Computed properties of YZnGa2 (P4/nmm)

This crystal was derived from YZnSn2 (P4/nmm) by replacing Sn by Ga.

How was it computed?
The geometry is from r2SCAN (VASP, 450 eV cutoff) under symmetry constraints. Values from PBEsol (VASP) and the machine-learned potential PET-OMAD-S follow a separate relaxation.

Computing times, on virtual CPUs of a shared Intel Xeon server
Method | k-points | One run
r2SCAN (VASP) | 9×9×4 | 5.3 min on 2 CPUs
PBEsol (VASP) | 9×9×4 | 3 min on 1 CPU
PET-OMAD-S | n/a | under 1 s on 1 CPU
One run is the wall time to compute the 8-atom cell from scratch, at fixed geometry with those k-points, plus any analysis of its bands, orbitals and charges, which differs between methods.

A machine-learned potential finds that this structure, once disturbed, distorts and gains at least 162 meV per atom. The density of states is a broadened average over interpolated bands, and can be 20% or more from the value at the Fermi level itself.

What does the calculation predict?
Method | Formation energy (eV/atom) | Volume per atom (Å³) | Density of states at E_F (states/eV per atom)
r2SCAN | −0.395 | 19.72 | 0.51
PBEsol | −0.395 | 19.00 | 0.49
PET-OMAD-S | −0.402 | 19.33 | n/a

It has no band gap in r2SCAN, and the states at the Fermi level are mainly Y d and Ga p.

What is known of its stability?
At 0 K, PET-OMAD-S finds it unstable against strain.

Where are the atoms?
The crystal is tetragonal (P4/nmm). Its primitive cell in JSON:
{"lattice_angstrom": [[4.1402, 0.0, 0.0], [0.0, 0.0, -4.1402], [0.0, 9.2037, 0.0]], "species": ["Zn", "Zn", "Y", "Y", "Ga", "Ga", "Ga", "Ga"], "fractional": [[0.0, 0.0, 0.0], [0.5, 0.5, 0.0], [0.5, 0.0, 0.2439], [0.0, 0.5, 0.7561], [0.0, 0.0, 0.5], [0.5, 0.5, 0.5], [0.5, 0.0, 0.8187], [0.0, 0.5, 0.1813]]}